Crystal record: Cu3V2CoO6 (C2)

The starting structure is that of Cu3V2NiO6 (C2), with Ni replaced by Co.

Method
VASP relaxed the atoms and the lattice in PBE+U, with PBE PAW potentials (O, V_pv, Co, Cu), a 520 eV cutoff, Gaussian smearing of 0.05 eV, U = 3.25 eV on V d, U = 3.32 eV on Co d and 5×5×4 k-points along the computed cell's own vectors. r2SCAN was run once at that geometry, with no U, from the same starting spins. The spins are collinear and spin–orbit coupling is left out, so no moment has an orbital part. An atom's moment is the part within a sphere round it, so the atoms' moments needn't add up to the cell's. In a test, such moments on V to Ni lay typically 0.2 to 0.4 μB from measured ordered moments. In a test, a search of spin orders like the one below ended with antiparallel spins for three in four known antiferromagnets, and with parallel ones for seven in eight ferromagnets.

Computing times, on virtual CPUs of a shared server
Method | k-points | Work | Runs | Total CPU time
PBE+U (VASP) | 5×5×4 | 1 cell of 12 atoms, relaxed | 24 | 53 h
r2SCAN (VASP) | 5×5×4 | 1 cell of 12 atoms, fixed geometry | 1 | 46 min
A total includes any relaxation, mostly from another method's geometry, and further runs for band edges, spin states, other properties or references, whose cells and meshes can differ.

The PBE+U formation energy is against the pure elements, each relaxed by the same method but with no U on V or Co. It includes the fitted corrections of Wang et al. (2021) that the Materials Project uses: −0.687 eV for each O, −1.700 eV for each V and −1.638 eV for each Co. In a test on known compounds, such values lay typically 0.05 eV per atom from measured enthalpies, and over 0.18 in one case of ten. It doesn't show whether the crystal is stable against other compounds.

Results
Property | Method and value
Net spin moment of the 12-atom cell | PBE+U gives 6.00 μB, r2SCAN gives 6.00 μB
Formation energy | PBE+U gives −1.632 eV/atom
Volume | PBE+U gives 11.74 Å³ per atom

In PBE+U the state given has parallel spins, and a gap at the computed k-points. Its spins started with sizes of 3 μB on V, 4 μB on Co and 1 μB on Cu. The crystal was first relaxed from a start with parallel spins, and two other patterns of signs were then tried at that geometry. The first state is the one given. The nearest other had antiparallel spins that cancel, and lay 8 meV per atom of Co or V above it. So small a difference leaves the true order open. The same was done from low starting moments on Co, which ended 54 meV per atom higher, with up to 0.9 μB on Co. The relaxation kept the symmetry of the atoms and their starting spins. Any distortions of under 0.02 Å were then averaged out.

Structure
The crystal is monoclinic, C2 (No. 5), with a = 5.337 Å, b = 9.161 Å, c = 6.026 Å, β = 107.0°. These and the sites are of the conventional cell, and the computed one has 12 atoms.

Element | Site | Position | Spin moment in PBE+U (μB) | Spin moment in r2SCAN (μB)
O | 4c | 0.4080, 0.1624, 0.1790 | 0.01 | 0.01
O | 4c | 0.3770, 0.4936, 0.1794 | 0.01 | 0.01
O | 4c | 0.1058, 0.3437, 0.8210 | 0.01 | 0.02
V | 2a | 0, 0.5005, 0 | 1.13 | 1.25
V | 2a | 0, 0.8345, 0 | 1.89 | 1.76
Co | 2a | 0, 0.1663, 0 | 2.70 | 2.64
Cu | 2b | 0, 0.6615, 1/2 | 0.00 | 0.00
Cu | 2b | 0, 0.3422, 1/2 | 0.00 | 0.00
Cu | 2b | 0, 0.9952, 1/2 | 0.00 | 0.00